Relaxed structures: Co5NiGa6

Films of Co5NiGa6 with (010) faces were cut to different thicknesses. Each has the bulk's composition, and bare surfaces. Indices refer to the conventional cell of the ordered crystal (Cmmm). On the cubic axes of the simpler crystal in which Co and Ni aren't told apart, (010) is of the type {110}. The in-plane lattice was held at the bulk's, and all atoms relaxed.

The (010) surface of Co5NiGa6 (Cmmm), 6.0 Å film, spin-polarized, relaxed in PBEsol:
12
Lattice="5.7268 0 0 0 4.0161 0 0 0 17.0396" pbc="T T F"
Ga 1.426 2.008 6.346
Ga 4.3 2.008 6.346
Co 0 0 6.618
Co 2.863 0 6.631
Ga 1.42 0 8.52
Ga 4.307 0 8.52
Co 0 2.008 8.52
Ni 2.863 2.008 8.52
Co 0 0 10.422
Co 2.863 0 10.408
Ga 1.426 2.008 10.694
Ga 4.3 2.008 10.694

The (010) surface of Co5NiGa6 (Cmmm), 12.0 Å film, spin-polarized, relaxed in PBEsol:
24
Lattice="5.7268 0 0 0 4.0161 0 0 0 23.0591" pbc="T T F"
Ga 1.426 2.008 6.302
Ga 4.301 2.008 6.302
Co 0 0 6.619
Co 2.863 0 6.63
Ga 1.421 0 8.509
Ga 4.306 0 8.509
Ni 2.863 2.008 8.54
Co 0 2.008 8.571
Co 0 0 10.523
Co 2.863 0 10.524
Ga 1.429 2.008 10.532
Ga 4.298 2.008 10.532
Ga 1.429 0 12.527
Ga 4.298 0 12.527
Co 0 2.008 12.536
Co 2.863 2.008 12.535
Co 0 0 14.488
Ni 2.863 0 14.519
Ga 1.421 2.008 14.55
Ga 4.306 2.008 14.55
Co 0 2.008 16.44
Co 2.863 2.008 16.43
Ga 1.426 0 16.758
Ga 4.301 0 16.758

The (010) surface of Co5NiGa6 (Cmmm), 18.1 Å film, spin-polarized, relaxed in PBEsol:
36
Lattice="5.7268 0 0 0 4.0161 0 0 0 29.0786" pbc="T T F"
Ga 1.426 2.008 6.298
Ga 4.301 2.008 6.298
Co 0 0 6.616
Co 2.863 0 6.625
Ga 1.421 0 8.505
Ga 4.306 0 8.505
Ni 2.863 2.008 8.537
Co 0 2.008 8.57
Co 0 0 10.521
Co 2.863 0 10.52
Ga 1.428 2.008 10.531
Ga 4.298 2.008 10.531
Ga 1.427 0 12.519
Ga 4.3 0 12.519
Co 0 2.008 12.548
Co 2.863 2.008 12.538
Co 0 0 14.539
Ni 2.863 0 14.539
Ga 1.423 2.008 14.539
Ga 4.303 2.008 14.539
Co 0 2.008 16.531
Co 2.863 2.008 16.541
Ga 1.427 0 16.559
Ga 4.3 0 16.559
Ga 1.428 2.008 18.548
Ga 4.298 2.008 18.548
Co 0 0 18.558
Co 2.863 0 18.558
Co 0 2.008 20.508
Ni 2.863 2.008 20.542
Ga 1.421 0 20.574
Ga 4.306 0 20.574
Co 0 0 22.463
Co 2.863 0 22.453
Ga 1.426 2.008 22.781
Ga 4.301 2.008 22.781
